Relaxed structures: CrTaO4

In strained CrTaO4, one Ta atom in 4 was replaced by Sn, Hf or Re. All runs used one cell of 24 atoms, in which the atoms and the lattice normal to the strained plane relaxed.

Sn substituting for Ta in CrTaO4 (Cmmm), under -3% of biaxial strain in the (001) plane ({001} on the underlying tetragonal axes), 1 in 4, spin-polarized, relaxed in PBE (VASP):
{"group": "Immm", "cell": {"a": 6.324, "b": 6.441, "c": 12.571}, "sites": [["Cr", "4j", 0, 0.5, 0.1257], ["Cr", "4j", 0, 0.5, 0.3749], ["O", "4e", 0.1851, 0.5, 0.5], ["O", "4f", 0.1902, 0.5, 0], ["O", "8l", 0, 0.1962, 0.3758], ["O", "8l", 0, 0.2017, 0.1314], ["O", "8m", 0.1899, 0.5, 0.2495], ["Sn", "2a", 0, 0, 0], ["Ta", "2c", 0, 0, 0.5], ["Ta", "4i", 0, 0, 0.249]]}

Hf substituting for Ta in CrTaO4 (Cmmm), under -3% of biaxial strain in the (001) plane ({001} on the underlying tetragonal axes), 1 in 4, spin-polarized, relaxed in PBE (VASP):
{"group": "Immm", "cell": {"a": 6.324, "b": 6.441, "c": 12.559}, "sites": [["Cr", "4j", 0, 0.5, 0.1262], ["Cr", "4j", 0, 0.5, 0.3767], ["Hf", "2a", 0, 0, 0], ["O", "4e", 0.1841, 0.5, 0.5], ["O", "4f", 0.1899, 0.5, 0], ["O", "8l", 0, 0.1966, 0.3763], ["O", "8l", 0, 0.1998, 0.1308], ["O", "8m", 0.1903, 0.5, 0.2496], ["Ta", "2c", 0, 0, 0.5], ["Ta", "4i", 0, 0, 0.2486]]}
